Crystal record: Rb2Co6O7 (Pnnm)

The starting structure is that of K2Zn6O7 (P42nm), with Zn replaced by Co, and K replaced by Rb.

Method
VASP relaxed the atoms and the lattice in PBE+U, with PBE PAW potentials (O, Co, Rb_sv), a 520 eV cutoff, Gaussian smearing of 0.05 eV, U = 3.32 eV on Co d and 2×2×7 k-points along the computed cell's own vectors. r2SCAN was run once at that geometry, with no U, from the same starting spins. The spins are collinear and spin–orbit coupling is left out, so no moment has an orbital part. An atom's moment is the part within a sphere round it, so the atoms' moments needn't add up to the cell's. In a test, such moments on V to Ni lay typically 0.2 to 0.4 μB from measured ordered moments. In a test, a search of spin orders like the one below ended with antiparallel spins for three in four known antiferromagnets, and with parallel ones for seven in eight ferromagnets.

Computing times, on virtual CPUs of a shared Intel Xeon server
Method | k-points | Work | Runs | Total CPU time
PBE+U (VASP) | 2×2×7 | 1 cell of 30 atoms, relaxed | 14 | 32 h
r2SCAN (VASP) | 2×2×7 | 1 cell of 30 atoms, fixed geometry | 1 | 2.7 h
A total includes any relaxation, mostly from another method's geometry, and further runs for band edges, spin states, other properties or references, whose cells and meshes can differ.

A machine-learned potential finds that the relaxed structure, once disturbed, distorts and gains about 6 meV per atom or more. The PBE+U formation energy is against the pure elements, each relaxed by the same method but with no U on Co. It includes the fitted corrections of Wang et al. (2021) that the Materials Project uses: −0.687 eV for each O and −1.638 eV for each Co. In a test on known compounds, such values lay typically 0.05 eV per atom from measured enthalpies, and over 0.18 in one case of ten. It doesn't show whether the crystal is stable against other compounds.

Results
Property | Method and value
Net spin moment of the 30-atom cell | PBE+U gives 0.00 μB, r2SCAN gives 0.01 μB
Formation energy | PBE+U gives −1.304 eV/atom
Volume | PBE+U gives 13.88 Å³ per atom

In PBE+U the state given has antiparallel spins that cancel, and a gap at the computed k-points. Its spins started with sizes of 4 μB on Co. The crystal was first relaxed from a start with parallel spins, and two other patterns of signs were then tried at that geometry. The lower lay 46 meV per atom of Co below the first state, so it was relaxed in its turn and is the one given. The first had parallel spins, with a net moment of 36.00 μB for this cell. An order that wasn't tried may lie lower. The relaxation kept the symmetry of the atoms and their starting spins. Any distortions of under 0.02 Å were then averaged out. The crystal started in the space group P42nm and ended in Pnnm. That change may belong to this one state at 0 K, and need not be seen in a sample.

Structure
The crystal is orthorhombic (Pnnm). Its 30-atom cell in extended XYZ format, in Å:
30
Lattice="10.9 0 0 0 11.1334 0 0 0 3.4316" pbc="T T T"
O 0.054 3.767 1.719
O 2.149 5.495 0.003
O 3.301 11.062 1.719
O 8.751 5.638 0.003
O 7.534 3.513 1.719
O 5.45 5.567 0.003
O 2.084 2.054 0.003
O 3.366 7.621 1.719
O 8.816 9.079 0.003
O 10.846 7.366 1.719
O 5.396 9.334 0.003
O 0 0 1.719
O 7.599 0.072 1.719
O 5.504 1.799 0.003
Co 6.511 1.754 1.719
Co 1.061 3.813 0.003
Co 9.366 10.026 1.719
Co 1.622 6.407 1.719
Co 6.984 4.459 0.003
Co 9.84 7.321 0.003
Co 1.534 1.108 1.719
Co 3.828 0.84 0.003
Co 3.916 6.674 0.003
Co 4.389 9.379 1.719
Co 7.072 10.293 0.003
Co 9.278 4.726 1.719
Rb 4.022 3.809 1.719
Rb 9.472 1.757 0.003
Rb 6.878 7.324 1.719
Rb 1.428 9.376 0.003

Spin moments in μB, in the same order of atoms:
PBE+U: 0.05 0.09 −0.09 −0.09 0.08 0.00 0.08 −0.08 −0.08 −0.05 −0.05 0.00 0.09 0.05 2.64 2.64 −2.62 2.64 2.62 −2.64 2.62 −2.64 −2.62 −2.64 2.64 −2.64 0.00 0.00 0.00 0.00
r2SCAN: 0.06 0.13 −0.13 −0.13 0.12 0.00 0.12 −0.11 −0.11 −0.06 −0.06 0.00 0.13 0.06 2.55 2.55 −2.53 2.56 2.53 −2.55 2.53 −2.56 −2.53 −2.55 2.56 −2.56 0.00 0.00 0.00 0.00